Ti2SiN4 (I-42d)

Ti2SiN4 was modelled from Ge2SiN4 (I-42d; itself made from Ge3N4 by substitution) by replacing Ge by Ti.

Method
Structure relaxed by PBE in the program Quantum ESPRESSO. Relaxed separately: the machine-learned potential PET-OMAD-S+D3(BJ).

Computing times, on virtual CPUs of a shared server
Method | k-points | One run
PBE (Quantum ESPRESSO) | 5×5×5 | 2.9 min on 2 CPUs
PET-OMAD-S+D3(BJ) | n/a | under 1 s on 1 CPU
One run is the wall time to compute the 14-atom cell from scratch, at fixed geometry with those k-points, plus any analysis of its bands, orbitals and charges, which differs between methods.

In PBE, the valence edge lies off the points of symmetry and was only roughly located, which at times puts the hole mass 10% or more off.

Structure
The crystal is tetragonal (I-42d). Its primitive cell in POSCAR format:
Ti2SiN4
1.0
-3.4885 3.4885 3.1724
3.4885 -3.4885 3.1724
3.4885 3.4885 -3.1724
N Si Ti
8 2 4
Direct
0.6629 0.8509 0.2428
0.1491 0.3918 0.812
0.6082 0.4202 0.7572
0.1418 0.3991 0.312
0.1702 0.8582 0.2572
0.6009 0.9129 0.7428
0.5798 0.3371 0.188
0.0871 0.8298 0.688
0.25 0.75 0.5
0.5 0.5 0
0.0654 0.125 0.4404
0.875 0.3154 0.9404
0.375 0.9346 0.0596
0.6846 0.625 0.5596

Ti has 4 N at 1.91 to 2.04 Å; Si has 4 N at 1.74 Å.

Stability
At 0 K, PET-OMAD-S+D3(BJ) finds no imaginary vibration at the zone centre.

Properties
Property | PBE | PET-OMAD-S+D3(BJ)
Band gap (eV) | 1.20 | n/a
Formation energy (eV/atom) | −1.153 | −1.361
Volume per atom (Å³) | 11.03 | 10.38
Bulk modulus (GPa) | n/a | 168
Harmonic-mean electron mass (m_e) | 0.948 | n/a
Harmonic-mean hole mass (m_e) | 1.25 | n/a

In PBE the gap is indirect; the valence edge is mainly N p; the conduction edge is mainly Ti d.